Relaxed structures: NaRb3H4

The Rb and Na atoms of NaRb3H4 were arranged in different patterns on the sites that they share. All patterns used one cell of 16 atoms with 8 of these sites, and the atoms and the lattice relaxed.

NaRb3H4 (Fmm2), relaxed in PBE (VASP):
{"group": "Fmm2", "cell": {"a": 8.34, "b": 11.344, "c": 16.873}, "sites": [["H", "8c", 0, 0.2115, 0.2515], ["H", "8c", 0, 0.2317, 0.5006], ["H", "8d", 0.213, 0, 0.6027], ["H", "8d", 0.2397, 0, 0.364], ["Na", "4a", 0, 0, 0.289], ["Na", "4a", 0, 0, 0.5149], ["Rb", "4a", 0, 0, 0.0041], ["Rb", "4a", 0, 0, 0.7426], ["Rb", "8b", 0.25, 0.25, 0.1264], ["Rb", "8b", 0.25, 0.25, 0.3794]]}

NaRb3H4 (C2), relaxed in PBE (VASP):
{"group": "C2", "cell": {"a": 8.167, "b": 16.467, "c": 6.993, "beta": 124.66}, "sites": [["H", "4c", 0.2147, 0.615, 0.9592], ["H", "4c", 0.2149, 0.5102, 0.4604], ["H", "4c", 0.2391, 0.383, 0.0022], ["H", "4c", 0.2406, 0.7429, 0.5016], ["Na", "2a", 0, 0.509, 0], ["Na", "2b", 0, 0.6146, 0.5], ["Rb", "2a", 0, 0.0024, 0], ["Rb", "2a", 0, 0.2505, 0], ["Rb", "2a", 0, 0.7435, 0], ["Rb", "2b", 0, 0.1225, 0.5], ["Rb", "2b", 0, 0.3812, 0.5], ["Rb", "2b", 0, 0.8743, 0.5]]}
